Relaxed structures: Ta2GaC

In Ta2GaC, every Ga atom was replaced by Si or Ge. Each began in the structure of Ta2GaC, and the atoms and the lattice relaxed within its symmetry.

Ta2GaC (P63/mmc), relaxed in LDA (Quantum ESPRESSO):
{"group": "P6_3/mmc", "cell": {"a": 3.077, "c": 13.342}, "sites": [["C", "2a", 0, 0, 0], ["Ga", "2c", "1/3", "2/3", 0.25], ["Ta", "4f", "1/3", "2/3", 0.5911]]}

Ta2GaC (P63/mmc), relaxed in OFR2 (VASP):
{"group": "P6_3/mmc", "cell": {"a": 3.101, "c": 13.497}, "sites": [["C", "2a", 0, 0, 0], ["Ga", "2c", "1/3", "2/3", 0.25], ["Ta", "4f", "1/3", "2/3", 0.5915]]}

Ta2GaC (P63/mmc), relaxed in revTPSS (VASP):
{"group": "P6_3/mmc", "cell": {"a": 3.093, "c": 13.532}, "sites": [["C", "2a", 0, 0, 0], ["Ga", "2c", "1/3", "2/3", 0.25], ["Ta", "4f", "1/3", "2/3", 0.5911]]}

Ta2GaC (P63/mmc), relaxed in WC (SIESTA):
{"group": "P6_3/mmc", "cell": {"a": 3.105, "c": 13.524}, "sites": [["C", "2a", 0, 0, 0], ["Ga", "2c", "1/3", "2/3", 0.25], ["Ta", "4f", "1/3", "2/3", 0.5906]]}

Ta2SiC (P63/mmc), relaxed in LDA (Quantum ESPRESSO):
{"group": "P6_3/mmc", "cell": {"a": 3.167, "c": 12.227}, "sites": [["C", "2a", 0, 0, 0], ["Si", "2c", "1/3", "2/3", 0.25], ["Ta", "4f", "1/3", "2/3", 0.5965]]}

Ta2SiC (P63/mmc), relaxed in OFR2 (VASP):
{"group": "P6_3/mmc", "cell": {"a": 3.215, "c": 12.21}, "sites": [["C", "2a", 0, 0, 0], ["Si", "2c", "1/3", "2/3", 0.25], ["Ta", "4f", "1/3", "2/3", 0.5974]]}

Ta2SiC (P63/mmc), relaxed in revTPSS (VASP):
{"group": "P6_3/mmc", "cell": {"a": 3.185, "c": 12.369}, "sites": [["C", "2a", 0, 0, 0], ["Si", "2c", "1/3", "2/3", 0.25], ["Ta", "4f", "1/3", "2/3", 0.5966]]}

Ta2SiC (P63/mmc), relaxed in HSE06 (our DFT code):
{"group": "P6_3/mmc", "cell": {"a": 3.206, "c": 12.254}, "sites": [["C", "2a", 0, 0, 0], ["Si", "2c", "1/3", "2/3", 0.25], ["Ta", "4f", "1/3", "2/3", 0.5963]]}

Ta2GeC (P63/mmc), relaxed in PBEsol (our DFT code):
{"group": "P6_3/mmc", "cell": {"a": 3.217, "c": 12.434}, "sites": [["C", "2a", 0, 0, 0], ["Ge", "2c", "1/3", "2/3", 0.25], ["Ta", "4f", "1/3", "2/3", 0.5929]]}

Ta2GeC (P63/mmc), relaxed in LDA (Quantum ESPRESSO):
{"group": "P6_3/mmc", "cell": {"a": 3.201, "c": 12.306}, "sites": [["C", "2a", 0, 0, 0], ["Ge", "2c", "1/3", "2/3", 0.25], ["Ta", "4f", "1/3", "2/3", 0.5933]]}

Ta2GeC (P63/mmc), relaxed in OFR2 (VASP):
{"group": "P6_3/mmc", "cell": {"a": 3.249, "c": 12.306}, "sites": [["C", "2a", 0, 0, 0], ["Ge", "2c", "1/3", "2/3", 0.25], ["Ta", "4f", "1/3", "2/3", 0.5938]]}

Ta2GeC (P63/mmc), relaxed in revTPSS (VASP):
{"group": "P6_3/mmc", "cell": {"a": 3.206, "c": 12.48}, "sites": [["C", "2a", 0, 0, 0], ["Ge", "2c", "1/3", "2/3", 0.25], ["Ta", "4f", "1/3", "2/3", 0.5932]]}

Ta2GeC (P63/mmc), relaxed in HSE06 (our DFT code):
{"group": "P6_3/mmc", "cell": {"a": 3.237, "c": 12.401}, "sites": [["C", "2a", 0, 0, 0], ["Ge", "2c", "1/3", "2/3", 0.25], ["Ta", "4f", "1/3", "2/3", 0.5925]]}

Ta2GeC (P63/mmc), relaxed in WC (SIESTA):
{"group": "P6_3/mmc", "cell": {"a": 3.236, "c": 12.42}, "sites": [["C", "2a", 0, 0, 0], ["Ge", "2c", "1/3", "2/3", 0.25], ["Ta", "4f", "1/3", "2/3", 0.5929]]}

Ta2SiC (P63/mmc), held on the lattice of Ta2GaC, relaxed in r2SCAN (our DFT code):
{"group": "P6_3/mmc", "cell": {"a": 3.104, "c": 13.57}, "sites": [["C", "2a", 0, 0, 0], ["Si", "2c", "1/3", "2/3", 0.25], ["Ta", "4f", "1/3", "2/3", 0.5944]]}

Ta2SiC (P63/mmc), held on the lattice of Ta2GaC, relaxed in PBEsol (our DFT code):
{"group": "P6_3/mmc", "cell": {"a": 3.094, "c": 13.487}, "sites": [["C", "2a", 0, 0, 0], ["Si", "2c", "1/3", "2/3", 0.25], ["Ta", "4f", "1/3", "2/3", 0.5939]]}

Ta2SiC (P63/mmc), held on the lattice of Ta2GaC, relaxed in LDA (Quantum ESPRESSO):
{"group": "P6_3/mmc", "cell": {"a": 3.077, "c": 13.341}, "sites": [["C", "2a", 0, 0, 0], ["Si", "2c", "1/3", "2/3", 0.25], ["Ta", "4f", "1/3", "2/3", 0.5942]]}

Ta2SiC (P63/mmc), held on the lattice of Ta2GaC, relaxed in OFR2 (VASP):
{"group": "P6_3/mmc", "cell": {"a": 3.101, "c": 13.497}, "sites": [["C", "2a", 0, 0, 0], ["Si", "2c", "1/3", "2/3", 0.25], ["Ta", "4f", "1/3", "2/3", 0.595]]}

Ta2SiC (P63/mmc), held on the lattice of Ta2GaC, relaxed in revTPSS (VASP):
{"group": "P6_3/mmc", "cell": {"a": 3.093, "c": 13.533}, "sites": [["C", "2a", 0, 0, 0], ["Si", "2c", "1/3", "2/3", 0.25], ["Ta", "4f", "1/3", "2/3", 0.5944]]}

Ta2SiC (P63/mmc), held on the lattice of Ta2GaC, relaxed in HSE06 (our DFT code):
{"group": "P6_3/mmc", "cell": {"a": 3.103, "c": 13.579}, "sites": [["C", "2a", 0, 0, 0], ["Si", "2c", "1/3", "2/3", 0.25], ["Ta", "4f", "1/3", "2/3", 0.5932]]}
